Relaxed structures: Ga3AlSb4

One point defect at a time was put into Ga3AlSb4: Ga-on-Al antisite (site 2 of 2); Al-on-Ga antisite (site 2 of 6). The perfect cell has 32 atoms. Its lattice was held, and the atoms relaxed.

A neutral Ga-on-Al antisite (site 2 of 2) in Ga3AlSb4 (Pm), 32-atom cell, relaxed in PBE (VASP):
32
Lattice="0 -8.7865 0 10.477 0 0.0005 -0.5015 4.3933 10.458" pbc="T T T"
Ga 4.324 -4.391 0.873
Ga 4.324 -0.002 0.873
Sb 10.18 -6.59 1.535
Sb 10.183 -2.197 1.531
Ga 8.642 -4.392 1.741
Ga 8.642 -0.001 1.741
Sb 4.034 -6.59 2.397
Sb 4.036 -2.197 2.401
Ga 1.571 -6.59 3.483
Ga 1.573 -2.197 3.481
Sb 7.44 -4.392 4.143
Sb 7.44 -0.001 4.143
Ga 5.903 -6.59 4.348
Ga 5.902 -2.197 4.355
Sb 1.291 -4.393 5.01
Sb 1.291 0 5.01
Ga 9.306 -4.393 6.095
Ga 9.306 0 6.095
Sb 4.699 -2.197 6.762
Sb 4.707 2.197 6.757
Al 3.161 -4.397 6.97
Al 3.161 0.004 6.97
Sb 9.024 -2.197 7.624
Sb 9.027 2.197 7.624
Ga 6.567 -2.197 8.713
Ga 6.571 2.197 8.714
Sb 1.953 -4.397 9.38
Sb 1.953 0.004 9.38
Al 0.411 -2.197 9.588
Ga 0.409 2.197 9.586
Sb 6.28 -4.393 10.241
Sb 6.28 0 10.241

A neutral Al-on-Ga antisite (site 2 of 6) in Ga3AlSb4 (Pm), 32-atom cell, relaxed in PBE (VASP):
32
Lattice="0 -8.7865 0 10.477 0 0.0005 -0.5015 4.3933 10.458" pbc="T T T"
Ga 4.328 -4.393 0.875
Ga 4.324 0 0.872
Sb 10.183 -6.586 1.534
Sb 10.183 -2.2 1.534
Ga 8.642 -4.393 1.742
Al 8.644 0 1.744
Sb 4.035 -6.59 2.399
Sb 4.035 -2.196 2.399
Ga 1.574 -6.588 3.484
Ga 1.574 -2.198 3.484
Sb 7.438 -4.393 4.142
Sb 7.435 0 4.146
Ga 5.901 -6.589 4.354
Ga 5.901 -2.198 4.354
Sb 1.291 -4.393 5.012
Sb 1.289 0 5.01
Ga 9.304 -4.393 6.093
Ga 9.302 0 6.096
Sb 4.7 -2.198 6.757
Sb 4.7 2.198 6.757
Al 3.161 -4.393 6.972
Al 3.162 0 6.967
Sb 9.025 -2.197 7.624
Sb 9.025 2.197 7.624
Ga 6.566 -2.197 8.71
Ga 6.566 2.197 8.71
Sb 1.952 -4.393 9.38
Sb 1.96 0 9.376
Al 0.415 -2.193 9.588
Al 0.415 2.193 9.588
Sb 6.279 -4.393 10.238
Sb 6.282 0 10.238
